Relaxed structures: Ta3W3N4

In Ta3W3N4, every W atom was replaced by V, Cr or Mo. Each began in the structure of Ta3W3N4, and the atoms and the lattice relaxed within its symmetry.

Ta3W3N4 (P4mm), relaxed in PBEsol (Quantum ESPRESSO):
{"group": "P4mm", "cell": {"a": 3.019, "c": 12.582}, "sites": [["N", "1a", 0, 0, 0.1751], ["N", "1a", 0, 0, 0.8261], ["N", "1b", 0.5, 0.5, 0.3215], ["N", "1b", 0.5, 0.5, 0.676], ["Ta", "1a", 0, 0, 0.3526], ["Ta", "1a", 0, 0, 0.6473], ["Ta", "1b", 0.5, 0.5, 0.8513], ["W", "1a", 0, 0, 0.0032], ["W", "1b", 0.5, 0.5, 0.147], ["W", "1b", 0.5, 0.5, 0.4998]]}

Ta3Cr3N4 (P4mm), held on the lattice of Ta3W3N4, spin-polarized, relaxed in PBEsol (Quantum ESPRESSO) (doubtful):
{"group": "P4mm", "cell": {"a": 3.019, "c": 12.582}, "sites": [["Cr", "1a", 0, 0, 0.009], ["Cr", "1b", 0.5, 0.5, 0.1513], ["Cr", "1b", 0.5, 0.5, 0.4969], ["N", "1a", 0, 0, 0.1657], ["N", "1a", 0, 0, 0.832], ["N", "1b", 0.5, 0.5, 0.3292], ["N", "1b", 0.5, 0.5, 0.668], ["Ta", "1a", 0, 0, 0.3514], ["Ta", "1a", 0, 0, 0.6355], ["Ta", "1b", 0.5, 0.5, 0.8612]]}
